Relaxed structures: GeTe

The outermost plane of Ge on both faces of a (100) film of GeTe was replaced by Cd, Sn or Pb. The film has 8 atoms in its cell. They relaxed, at the in-plane lattice that an earlier step gave it.

A (100) film of GeTe, about 12 Å thick, relaxed in PBEsol (GPAW):
8
Lattice="4.1776 0 0 0 4.1771 0 0 0 21.9646" pbc="T T F"
Te 1.044 1.022 6.494
Ge 3.133 2.968 6.795
Ge 1.044 0.917 9.255
Te 3.133 3.112 9.525
Te 1.044 1.066 12.44
Ge 3.133 3.26 12.71
Ge 1.044 1.209 15.17
Te 3.133 3.155 15.47

A (100) film of GeTe, about 12 Å thick, relaxed in LDA (CP2K):
8
Lattice="4.1776 0 0 0 4.1771 0 0 0 21.9646" pbc="T T F"
Te 1.044 1.021 6.491
Ge 3.133 2.917 6.798
Ge 1.044 0.856 9.237
Te 3.133 3.103 9.515
Te 1.044 1.074 12.45
Ge 3.133 3.321 12.728
Ge 1.044 1.26 15.166
Te 3.133 3.156 15.474

A (100) film of GeTe, about 12 Å thick, with Cd for the outermost Ge, relaxed in PBEsol (GPAW):
8
Lattice="4.1776 0 0 0 4.1771 0 0 0 21.9973" pbc="T T F"
Te 1.044 0.909 6.361
Cd 3.133 2.981 6.749
Ge 1.044 0.9 9.244
Te 3.133 3.108 9.61
Te 1.044 1.069 12.388
Ge 3.133 3.277 12.754
Cd 1.044 1.197 15.248
Te 3.133 3.269 15.636

A (100) film of GeTe, about 12 Å thick, with Cd for the outermost Ge, relaxed in LDA (CP2K):
8
Lattice="4.1776 0 0 0 4.1771 0 0 0 21.9973" pbc="T T F"
Te 1.044 0.863 6.363
Cd 3.133 2.926 6.74
Ge 1.044 0.842 9.216
Te 3.133 3.11 9.6
Te 1.044 1.068 12.397
Ge 3.133 3.335 12.781
Cd 1.044 1.251 15.258
Te 3.133 3.314 15.634

A (100) film of GeTe, about 12 Å thick, with Sn for the outermost Ge, relaxed in PBEsol (GPAW):
8
Lattice="4.1776 0 0 0 4.1771 0 0 0 21.9973" pbc="T T F"
Te 1.044 1.044 6.476
Sn 3.133 3.133 6.701
Ge 1.044 1.044 9.337
Te 3.133 3.133 9.621
Te 1.044 1.044 12.376
Ge 3.133 3.133 12.66
Sn 1.044 1.044 15.296
Te 3.133 3.133 15.521

A (100) film of GeTe, about 12 Å thick, with Sn for the outermost Ge, relaxed in LDA (CP2K):
8
Lattice="4.1774 0 0 0 4.1774 0 0 0 21.9973" pbc="T T F"
Te 1.044 1.044 6.474
Sn 3.133 3.133 6.712
Ge 1.044 1.044 9.317
Te 3.133 3.133 9.607
Te 1.044 1.044 12.39
Ge 3.133 3.133 12.681
Sn 1.044 1.044 15.286
Te 3.133 3.133 15.524

A (100) film of GeTe, about 12 Å thick, with Pb for the outermost Ge, relaxed in PBEsol (GPAW):
8
Lattice="4.1776 0 0 0 4.1771 0 0 0 21.9973" pbc="T T F"
Te 1.044 3.14 5.691
Pb 3.133 1.038 6.795
Ge 1.044 1.007 9.538
Te 3.133 3.124 9.7
Te 1.044 1.053 12.297
Ge 3.133 3.17 12.459
Pb 1.044 3.139 15.202
Te 3.133 1.037 16.306
